Relaxed structures: ZrTi9Ge6

Hydrostatic pressure was applied to ZrTi9Ge6. The atoms and the lattice relaxed at each pressure.

ZrTi9Ge6 (Amm2), relaxed in r2SCAN (VASP):
{"group": "Amm2", "cell": {"a": 5.23, "b": 13.345, "c": 7.518}, "sites": [["Ge", "2a", 0, 0, 0.6086], ["Ge", "2b", 0.5, 0, 0.386], ["Ge", "4d", 0, 0.1941, 0.1933], ["Ge", "4e", 0.5, 0.1993, 0.807], ["Ti", "2a", 0, 0, 0.2404], ["Ti", "4d", 0, 0.1296, 0.8709], ["Ti", "4e", 0.5, 0.1278, 0.128], ["Ti", "8f", 0.2494, 0.1653, 0.5004], ["Zr", "2b", 0.5, 0, 0.7652]]}

ZrTi9Ge6 (Amm2), at 3 GPa, relaxed in r2SCAN (VASP):
{"group": "Amm2", "cell": {"a": 5.188, "b": 13.266, "c": 7.468}, "sites": [["Ge", "2a", 0, 0, 0.6078], ["Ge", "2b", 0.5, 0, 0.3866], ["Ge", "4d", 0, 0.1944, 0.1935], ["Ge", "4e", 0.5, 0.1996, 0.8068], ["Ti", "2a", 0, 0, 0.2386], ["Ti", "4d", 0, 0.129, 0.8713], ["Ti", "4e", 0.5, 0.1274, 0.1276], ["Ti", "8f", 0.2494, 0.1653, 0.5004], ["Zr", "2b", 0.5, 0, 0.7667]]}

ZrTi9Ge6 (Amm2), at 3 GPa, relaxed in PBEsol (GPAW):
{"group": "Amm2", "cell": {"a": 5.137, "b": 13.179, "c": 7.412}, "sites": [["Ge", "2a", 0, 0, 0.6066], ["Ge", "2b", 0.5, 0, 0.3878], ["Ge", "4d", 0, 0.1947, 0.1937], ["Ge", "4e", 0.5, 0.2, 0.8066], ["Ti", "2a", 0, 0, 0.2368], ["Ti", "4d", 0, 0.1285, 0.8716], ["Ti", "4e", 0.5, 0.1269, 0.1272], ["Ti", "8f", 0.2494, 0.1652, 0.5006], ["Zr", "2b", 0.5, 0, 0.7683]]}

ZrTi9Ge6 (Amm2), at 3 GPa, relaxed in PBE (SIESTA):
{"group": "Amm2", "cell": {"a": 5.216, "b": 13.357, "c": 7.515}, "sites": [["Ge", "2a", 0, 0, 0.6072], ["Ge", "2b", 0.5, 0, 0.3876], ["Ge", "4d", 0, 0.1947, 0.1937], ["Ge", "4e", 0.5, 0.1997, 0.8063], ["Ti", "2a", 0, 0, 0.237], ["Ti", "4d", 0, 0.1286, 0.8717], ["Ti", "4e", 0.5, 0.127, 0.1273], ["Ti", "8f", 0.2495, 0.1652, 0.5005], ["Zr", "2b", 0.5, 0, 0.7682]]}

ZrTi9Ge6 (Amm2), at 6 GPa, relaxed in r2SCAN (VASP):
{"group": "Amm2", "cell": {"a": 5.149, "b": 13.191, "c": 7.423}, "sites": [["Ge", "2a", 0, 0, 0.6071], ["Ge", "2b", 0.5, 0, 0.3871], ["Ge", "4d", 0, 0.1946, 0.1937], ["Ge", "4e", 0.5, 0.1998, 0.8067], ["Ti", "2a", 0, 0, 0.2372], ["Ti", "4d", 0, 0.1286, 0.8718], ["Ti", "4e", 0.5, 0.127, 0.1274], ["Ti", "8f", 0.2494, 0.1652, 0.5005], ["Zr", "2b", 0.5, 0, 0.7677]]}

ZrTi9Ge6 (Amm2), at 6 GPa, relaxed in PBEsol (GPAW):
{"group": "Amm2", "cell": {"a": 5.1, "b": 13.108, "c": 7.367}, "sites": [["Ge", "2a", 0, 0, 0.6059], ["Ge", "2b", 0.5, 0, 0.3883], ["Ge", "4d", 0, 0.1949, 0.1939], ["Ge", "4e", 0.5, 0.2002, 0.8064], ["Ti", "2a", 0, 0, 0.2353], ["Ti", "4d", 0, 0.1281, 0.8719], ["Ti", "4e", 0.5, 0.1265, 0.127], ["Ti", "8f", 0.2494, 0.1651, 0.5006], ["Zr", "2b", 0.5, 0, 0.7696]]}

ZrTi9Ge6 (Amm2), at 6 GPa, relaxed in PBE (SIESTA):
{"group": "Amm2", "cell": {"a": 5.178, "b": 13.281, "c": 7.466}, "sites": [["Ge", "2a", 0, 0, 0.6065], ["Ge", "2b", 0.5, 0, 0.388], ["Ge", "4d", 0, 0.1949, 0.1936], ["Ge", "4e", 0.5, 0.2, 0.8065], ["Ti", "2a", 0, 0, 0.2357], ["Ti", "4d", 0, 0.1282, 0.8719], ["Ti", "4e", 0.5, 0.1265, 0.127], ["Ti", "8f", 0.2494, 0.1652, 0.5005], ["Zr", "2b", 0.5, 0, 0.7695]]}

ZrTi9Ge6 (Amm2), at 9 GPa, relaxed in r2SCAN (VASP):
{"group": "Amm2", "cell": {"a": 5.113, "b": 13.123, "c": 7.38}, "sites": [["Ge", "2a", 0, 0, 0.6064], ["Ge", "2b", 0.5, 0, 0.3876], ["Ge", "4d", 0, 0.1948, 0.1938], ["Ge", "4e", 0.5, 0.2001, 0.8065], ["Ti", "2a", 0, 0, 0.2359], ["Ti", "4d", 0, 0.1281, 0.8721], ["Ti", "4e", 0.5, 0.1267, 0.1271], ["Ti", "8f", 0.2494, 0.1652, 0.5005], ["Zr", "2b", 0.5, 0, 0.7688]]}

ZrTi9Ge6 (Amm2), at 9 GPa, relaxed in PBEsol (GPAW):
{"group": "Amm2", "cell": {"a": 5.065, "b": 13.042, "c": 7.327}, "sites": [["Ge", "2a", 0, 0, 0.6053], ["Ge", "2b", 0.5, 0, 0.3888], ["Ge", "4d", 0, 0.1951, 0.194], ["Ge", "4e", 0.5, 0.2004, 0.8063], ["Ti", "2a", 0, 0, 0.234], ["Ti", "4d", 0, 0.1277, 0.8723], ["Ti", "4e", 0.5, 0.1261, 0.1267], ["Ti", "8f", 0.2494, 0.1651, 0.5007], ["Zr", "2b", 0.5, 0, 0.7707]]}

ZrTi9Ge6 (Amm2), at 9 GPa, relaxed in PBE (SIESTA):
{"group": "Amm2", "cell": {"a": 5.138, "b": 13.209, "c": 7.421}, "sites": [["Ge", "2a", 0, 0, 0.6056], ["Ge", "2b", 0.5, 0, 0.3885], ["Ge", "4d", 0, 0.1952, 0.1941], ["Ge", "4e", 0.5, 0.2003, 0.8063], ["Ti", "2a", 0, 0, 0.2339], ["Ti", "4d", 0, 0.1277, 0.8724], ["Ti", "4e", 0.5, 0.1261, 0.1267], ["Ti", "8f", 0.2495, 0.1651, 0.5006], ["Zr", "2b", 0.5, 0, 0.7706]]}
